Relaxed structures: Ca2Mg6Y

One point defect at a time was put into Ca2Mg6Y: Mg vacancy; Ca-on-Mg antisite. The perfect cell has 27 atoms. Its lattice was held, and the atoms relaxed.

Ca2Mg6Y (P6/mmm), relaxed in PBEsol:
{"group": "P6/mmm", "cell": {"a": 9.088, "c": 3.414}, "sites": [["Ca", "2c", "1/3", "2/3", 0], ["Mg", "6k", 0, 0.3295, 0.5], ["Y", "1a", 0, 0, 0]]}

A neutral Mg vacancy in Ca2Mg6Y (P6/mmm), 27-atom cell, relaxed in r2SCAN:
{"group": "Amm2", "cell": {"a": 10.44, "b": 15.837, "c": 9.144}, "sites": [["Ca", "4d", 0, 0.1671, 0.4988], ["Ca", "8f", 0.3319, 0.1657, 0.5009], ["Mg", "2b", 0.5, 0, 0.678], ["Mg", "4c", 0.1642, 0, 0.3286], ["Mg", "4c", 0.1648, 0, 0.6693], ["Mg", "4e", 0.5, 0.1595, 0.1694], ["Mg", "4e", 0.5, 0.166, 0.8375], ["Mg", "8f", 0.1654, 0.1648, 0.8339], ["Mg", "8f", 0.1672, 0.1651, 0.1636], ["Y", "2a", 0, 0, 0.9985], ["Y", "4c", 0.3289, 0, 0.9965]]}

A neutral Mg vacancy in Ca2Mg6Y (P6/mmm), 27-atom cell, relaxed in PBEsol:
{"group": "Amm2", "cell": {"a": 10.243, "b": 15.741, "c": 9.088}, "sites": [["Ca", "4d", 0, 0.1657, 0.497], ["Ca", "8f", 0.332, 0.1682, 0.5038], ["Mg", "2b", 0.5, 0, 0.6699], ["Mg", "4c", 0.1653, 0, 0.6683], ["Mg", "4c", 0.1748, 0, 0.3281], ["Mg", "4e", 0.5, 0.1535, 0.1752], ["Mg", "4e", 0.5, 0.1661, 0.8387], ["Mg", "8f", 0.1638, 0.1649, 0.8335], ["Mg", "8f", 0.1672, 0.1649, 0.1635], ["Y", "2a", 0, 0, 0.9996], ["Y", "4c", 0.3287, 0, 0.9917]]}

A neutral Ca-on-Mg antisite in Ca2Mg6Y (P6/mmm), 27-atom cell, relaxed in r2SCAN:
{"group": "Amm2", "cell": {"a": 10.44, "b": 15.837, "c": 9.144}, "sites": [["Ca", "2b", 0.5, 0, 0.335], ["Ca", "4d", 0, 0.1691, 0.5028], ["Ca", "8f", 0.3295, 0.1708, 0.5027], ["Mg", "2b", 0.5, 0, 0.6846], ["Mg", "4c", 0.156, 0, 0.3293], ["Mg", "4c", 0.1713, 0, 0.6662], ["Mg", "4e", 0.5, 0.165, 0.8322], ["Mg", "4e", 0.5, 0.1691, 0.1577], ["Mg", "8f", 0.167, 0.1643, 0.8351], ["Mg", "8f", 0.1688, 0.1628, 0.1668], ["Y", "2a", 0, 0, 0.9942], ["Y", "4c", 0.3299, 0, 0.9955]]}

A neutral Ca-on-Mg antisite in Ca2Mg6Y (P6/mmm), 27-atom cell, relaxed in PBEsol:
{"group": "Amm2", "cell": {"a": 10.243, "b": 15.741, "c": 9.088}, "sites": [["Ca", "2b", 0.5, 0, 0.3333], ["Ca", "4d", 0, 0.169, 0.5026], ["Ca", "8f", 0.33, 0.1704, 0.5026], ["Mg", "2b", 0.5, 0, 0.683], ["Mg", "4c", 0.1572, 0, 0.3295], ["Mg", "4c", 0.1702, 0, 0.6666], ["Mg", "4e", 0.5, 0.1649, 0.8327], ["Mg", "4e", 0.5, 0.169, 0.1585], ["Mg", "8f", 0.1665, 0.1645, 0.8351], ["Mg", "8f", 0.1686, 0.163, 0.1667], ["Y", "2a", 0, 0, 0.995], ["Y", "4c", 0.3299, 0, 0.9957]]}
